BiFe3O6 (Cmcm)

The starting structure is that of Mg2BiVO6 (Cmcm), with Mg replaced by Fe, and V replaced by Fe.

VASP relaxed the atoms and the lattice in PBE+U, with PBE PAW potentials (O, Fe_pv, Bi), a 520 eV cutoff, Gaussian smearing of 0.05 eV, U = 5.3 eV on Fe d and 4×4×4 k-points along the computed cell's own vectors. r2SCAN was run once at that geometry, with no U, from the same starting spins. The spins are collinear and spin–orbit coupling is left out, so no moment has an orbital part. An atom's moment is the part within a sphere round it, so the atoms' moments needn't add up to the cell's. In a test, such moments on V to Ni lay typically 0.2 to 0.4 μB from measured ordered moments. In a test, a search of spin orders like the one below ended with antiparallel spins for three in four known antiferromagnets, and with parallel ones for seven in eight ferromagnets.

Computing times, on virtual CPUs of a shared server
Method | k-points | Work | Runs | Total CPU time
PBE+U (VASP) | 4×4×4 | 1 cell of 20 atoms, relaxed | 7 | 3.6 h
r2SCAN (VASP) | 4×4×4 | 1 cell of 20 atoms, fixed geometry | 1 | 61 min
A total includes any relaxation, mostly from another method's geometry, and further runs for band edges, spin states, other properties or references, whose cells and meshes can differ.

The PBE+U formation energy is against the pure elements, each relaxed by the same method but with no U on Fe. It includes the fitted corrections of Wang et al. (2021) that the Materials Project uses: −0.687 eV for each O and −2.256 eV for each Fe. In a test on known compounds, such values lay typically 0.05 eV per atom from measured enthalpies, and over 0.18 in one case of ten. It doesn't show whether the crystal is stable against other compounds.

Net spin moment of the 20-atom cell: PBE+U gives 10.00 μB, r2SCAN gives 10.00 μB
Formation energy: PBE+U gives −1.603 eV/atom
Volume: PBE+U gives 13.87 Å³ per atom

In PBE+U the state given has antiparallel spins that don't cancel, and a gap at the computed k-points. Its spins started with sizes of 5 μB on Fe. The crystal was first relaxed from a start with parallel spins, and two other patterns of signs were then tried at that geometry. The lower lay 264 meV per atom of Fe below the first state, so it was relaxed in its turn and is the one given. The first had parallel spins, with a net moment of 30.00 μB for this cell. An order that wasn't tried may lie lower. The relaxation kept the symmetry of the atoms and their starting spins. Any distortions of under 0.02 Å were then averaged out.

The crystal is orthorhombic (Cmcm). Its 20-atom cell in extended XYZ format, in Å:
20
Lattice="3.9449 -6.3758 0 3.9449 6.3758 0 0 0 5.5131" pbc="T T T"
O 5.423 3.681 1.378
O 2.466 -3.681 4.135
O 5.423 -3.681 4.135
O 2.466 3.681 1.378
O 3.945 -1.423 2.662
O 3.945 1.423 5.419
O 3.945 1.423 2.851
O 3.945 -1.423 0.094
O 1.37 0 0
O 6.52 0 2.757
O 1.37 0 2.757
O 6.52 0 0
Fe 2.485 -1.182 1.378
Fe 5.404 1.182 4.135
Fe 5.404 -1.182 1.378
Fe 2.485 1.182 4.135
Fe 3.945 2.593 1.378
Fe 3.945 -2.593 4.135
Bi 3.945 5.182 4.135
Bi 3.945 -5.182 1.378

Spin moments in μB, in the same order of atoms:
PBE+U: 0.07 0.07 0.07 0.07 0.09 0.09 0.09 0.09 0.09 0.09 0.09 0.09 4.18 4.18 4.18 4.18 −4.06 −4.06 0.03 0.03
r2SCAN: 0.09 0.09 0.09 0.09 0.10 0.10 0.10 0.10 0.12 0.12 0.12 0.12 3.95 3.95 3.95 3.95 −3.74 −3.74 0.03 0.03